Relaxed structures: BaS2

Biaxial strain was applied to BaS2 in the (010) plane. Positive strain is tensile. The atoms and the rest of the lattice relaxed, so that the only stress is the imposed one.

BaS2 (Immm), relaxed in AM05 (VASP):
{"group": "Immm", "cell": {"a": 5.292, "b": 5.622, "c": 5.99}, "sites": [["Ba", "2a", 0, 0, 0], ["S", "4f", 0.1986, 0, 0.5]]}

BaS2 (Immm), relaxed in GAM (VASP):
{"group": "Immm", "cell": {"a": 5.53, "b": 5.595, "c": 6.148}, "sites": [["Ba", "2a", 0, 0, 0], ["S", "4f", 0.186, 0, 0.5]]}

BaS2 (Immm), relaxed in WC (SIESTA):
{"group": "Immm", "cell": {"a": 5.162, "b": 5.658, "c": 5.965}, "sites": [["Ba", "2a", 0, 0, 0], ["S", "4f", 0.208, 0, 0.5]]}

BaS2 (Immm), +1.2% biaxial strain in the (010) plane, relaxed in HSE06 (VASP):
{"group": "Immm", "cell": {"a": 5.455, "b": 5.564, "c": 6.118}, "sites": [["Ba", "2a", 0, 0, 0], ["S", "4f", 0.1916, 0, 0.5]]}

BaS2 (Immm), +1.2% biaxial strain in the (010) plane, relaxed in PBEsol (Quantum ESPRESSO):
{"group": "Immm", "cell": {"a": 5.273, "b": 5.582, "c": 6.049}, "sites": [["Ba", "2a", 0, 0, 0], ["S", "4f", 0.2002, 0, 0.5]]}

BaS2 (Immm), +1.2% biaxial strain in the (010) plane, relaxed in r2SCAN (VASP):
{"group": "Immm", "cell": {"a": 5.435, "b": 5.589, "c": 6.14}, "sites": [["Ba", "2a", 0, 0, 0], ["S", "4f", 0.1934, 0, 0.5]]}

BaS2 (Immm), +1.2% biaxial strain in the (010) plane, relaxed in GAM (VASP):
{"group": "Immm", "cell": {"a": 5.541, "b": 5.595, "c": 6.22}, "sites": [["Ba", "2a", 0, 0, 0], ["S", "4h", 0, 0.1839, 0.5]]}

BaS2 (Immm), +1.2% biaxial strain in the (010) plane, relaxed in WC (SIESTA):
{"group": "Immm", "cell": {"a": 5.224, "b": 5.617, "c": 6.037}, "sites": [["Ba", "2a", 0, 0, 0], ["S", "4f", 0.2054, 0, 0.5]]}

BaS2 (Immm), +2.4% biaxial strain in the (010) plane, relaxed in HSE06 (VASP):
{"group": "Immm", "cell": {"a": 5.514, "b": 5.52, "c": 6.191}, "sites": [["Ba", "2a", 0, 0, 0], ["S", "4h", 0, 0.1893, 0.5]]}

BaS2 (Immm), +2.4% biaxial strain in the (010) plane, relaxed in PBEsol (Quantum ESPRESSO):
{"group": "Immm", "cell": {"a": 5.336, "b": 5.537, "c": 6.121}, "sites": [["Ba", "2a", 0, 0, 0], ["S", "4f", 0.1978, 0, 0.5]]}

BaS2 (Immm), +2.4% biaxial strain in the (010) plane, relaxed in r2SCAN (VASP):
{"group": "Immm", "cell": {"a": 5.499, "b": 5.54, "c": 6.213}, "sites": [["Ba", "2a", 0, 0, 0], ["S", "4f", 0.1911, 0, 0.5]]}

BaS2 (Immm), +2.4% biaxial strain in the (010) plane, relaxed in GAM (VASP):
{"group": "Immm", "cell": {"a": 5.484, "b": 5.661, "c": 6.294}, "sites": [["Ba", "2a", 0, 0, 0], ["S", "4h", 0, 0.1817, 0.5]]}

BaS2 (Immm), +2.4% biaxial strain in the (010) plane, relaxed in WC (SIESTA):
{"group": "Immm", "cell": {"a": 5.286, "b": 5.575, "c": 6.109}, "sites": [["Ba", "2a", 0, 0, 0], ["S", "4f", 0.2029, 0, 0.5]]}

BaS2 (Immm), +3.6% biaxial strain in the (010) plane, relaxed in HSE06 (VASP):
{"group": "Immm", "cell": {"a": 5.463, "b": 5.585, "c": 6.263}, "sites": [["Ba", "2a", 0, 0, 0], ["S", "4h", 0, 0.187, 0.5]]}

BaS2 (Immm), +3.6% biaxial strain in the (010) plane, relaxed in PBEsol (Quantum ESPRESSO):
{"group": "Immm", "cell": {"a": 5.398, "b": 5.491, "c": 6.192}, "sites": [["Ba", "2a", 0, 0, 0], ["S", "4f", 0.1953, 0, 0.5]]}

BaS2 (Immm), +3.6% biaxial strain in the (010) plane, relaxed in r2SCAN (VASP):
{"group": "Immm", "cell": {"a": 5.49, "b": 5.563, "c": 6.285}, "sites": [["Ba", "2a", 0, 0, 0], ["S", "4h", 0, 0.1889, 0.5]]}

BaS2 (Immm), +3.6% biaxial strain in the (010) plane, relaxed in AM05 (VASP):
{"group": "Immm", "cell": {"a": 5.479, "b": 5.483, "c": 6.207}, "sites": [["Ba", "2a", 0, 0, 0], ["S", "4h", 0, 0.1914, 0.5]]}

BaS2 (Immm), +3.6% biaxial strain in the (010) plane, relaxed in GAM (VASP):
{"group": "Immm", "cell": {"a": 5.427, "b": 5.728, "c": 6.368}, "sites": [["Ba", "2a", 0, 0, 0], ["S", "4h", 0, 0.1796, 0.5]]}

BaS2 (Immm), +3.6% biaxial strain in the (010) plane, relaxed in WC (SIESTA):
{"group": "Immm", "cell": {"a": 5.348, "b": 5.531, "c": 6.18}, "sites": [["Ba", "2a", 0, 0, 0], ["S", "4f", 0.2004, 0, 0.5]]}

BaS2 (Immm), +3.6% biaxial strain in the (010) plane, other dimensions held, relaxed in HSE06 (VASP):
{"group": "Immm", "cell": {"a": 5.585, "b": 5.613, "c": 6.263}, "sites": [["Ba", "2a", 0, 0, 0], ["S", "4f", 0.1876, 0, 0.5]]}

BaS2 (Immm), +3.6% biaxial strain in the (010) plane, other dimensions held, relaxed in PBEsol (Quantum ESPRESSO):
{"group": "Immm", "cell": {"a": 5.398, "b": 5.626, "c": 6.192}, "sites": [["Ba", "2a", 0, 0, 0], ["S", "4f", 0.196, 0, 0.5]]}

BaS2 (Immm), +3.6% biaxial strain in the (010) plane, other dimensions held, relaxed in r2SCAN (VASP):
{"group": "Immm", "cell": {"a": 5.563, "b": 5.637, "c": 6.285}, "sites": [["Ba", "2a", 0, 0, 0], ["S", "4f", 0.1896, 0, 0.5]]}

BaS2 (Immm), +3.6% biaxial strain in the (010) plane, other dimensions held, relaxed in GAM (VASP):
{"group": "Immm", "cell": {"a": 5.597, "b": 5.728, "c": 6.368}, "sites": [["Ba", "2a", 0, 0, 0], ["S", "4h", 0, 0.1802, 0.5]]}

BaS2 (Immm), +3.6% biaxial strain in the (010) plane, other dimensions held, relaxed in WC (SIESTA):
{"group": "Immm", "cell": {"a": 5.348, "b": 5.658, "c": 6.18}, "sites": [["Ba", "2a", 0, 0, 0], ["S", "4f", 0.2012, 0, 0.5]]}
